Crystal record: Au2CoSn (F-43m)

Au2CoSn was derived from Au2AgSn (P4/mmm) by replacing Ag by Co, then relaxing it anew from a structure of space group F-43m.

Method
We optimised the atoms and lattice with plane-wave PBEsol in our DFT code, keeping the symmetry. We then ran the hybrid HSE06 (our DFT code) on the result. For comparison we relaxed it with the machine-learned potential MACE-MPA-0 and r2SCAN (VASP).

Computing times, on virtual CPUs of a shared AMD EPYC server
Method | k-points | One run
PBEsol (our DFT code) | 9×9×9 | 27 s on 1 CPU
r2SCAN (VASP) | 9×9×9 | not given
HSE06 (our DFT code) | 7×7×7 | 41 s on 4 CPUs
HSEsol (our DFT code) | 7×7×7 | 42 s on 4 CPUs
RPA@PBEsol (VASP) | n/a | not given
MACE-MPA-0 | n/a | under 1 s on 1 CPU
PBEsol+DMFT (w2dynamics) | 14×14×14 | not given
One run is the wall time to compute the 4-atom cell from scratch, at fixed geometry with those k-points, plus any analysis of its bands, orbitals and charges, which differs between methods. The RPA's time for a cell covers about twenty starts of its program, on the primitive cell and several k-meshes, which count as one run. DMFT's k-points and times are for primitive cells, which can have fewer atoms, and one run covers its bands and all the iterations of its loop.

A machine-learned potential finds that this structure, once disturbed, distorts and gains at least 50 meV per atom. The Fermi velocity is from interpolated bands, which at times puts it 10 to 20% too low. HSE06 tends to make a metal's bands too wide and its moments too large, so a GGA is often nearer to measurement. The density of states is a broadened average over interpolated bands, and can be 20% or more from the value at the Fermi level itself. Bulk Au2CoSn (F-43m) was computed with parallel spins. At its relaxed geometry under PBEsol, the lower of two antiparallel starts ends within 15 meV per magnetic atom, so the true order is left open.

Properties
Property | PBEsol | HSE06 | MACE-MPA-0 | r2SCAN
Formation energy (eV/atom) | 0.157 | n/a | 0.160 | n/a
Spin moment per atom (μB) | 0.29 | 0.46 | n/a | 0.49
Volume per atom (Å³) | 16.50 | n/a | 17.30 | n/a
Density of states at E_F (states/eV per atom) | 0.85 | 0.20 | n/a | 0.29
Highest phonon at Γ (cm⁻¹) | 143 | n/a | 136 | n/a
Mean Fermi velocity (10⁵ m/s) | 3.7 | n/a | n/a | 8.3

It has no band gap in PBEsol, and the states at the Fermi level are mainly Co d. It has none in HSE06 or HSEsol either. Dynamical mean-field theory (PBEsol+DMFT in w2dynamics; U = 7.3 eV and J = 0.88 eV on Co d) describes the paramagnet at 600 K. Such results depend on U and J. The paramagnet is a metal whose quasiparticles are damped, so its mass enhancement is rough. It has a mass enhancement of 2.6 and unscreened d moments of up to 1.0 μB.

Stability
At 0 K, PBEsol finds it unstable against strain. In PBEsol it is unstable against its elements. The RPA's numerical error is about 5 meV per atom in a crystal with a clear gap and 15 in one without (40 in a magnetic metal), or at times three times that, so it doesn't resolve smaller differences. Its formation energies count from magnetic elements whose own energies can be 0.1 to 0.2 eV per atom off. In RPA@PBEsol (VASP), at the PBEsol geometry and so with some strain energy, this crystal's formation energy from the elements is 0.133 eV/atom, and another structure, of space group P4/mmm, lies 4 meV/atom lower.

Structure
The crystal is cubic (F-43m). Its primitive cell in extended XYZ format, in Å:
4
Lattice="0 3.2076 3.2076 3.2076 0 3.2076 3.2076 3.2076 0" pbc="T T T"
Co 3.208 3.208 3.208
Sn 1.604 1.604 1.604
Au 0 0 0
Au 4.811 4.811 4.811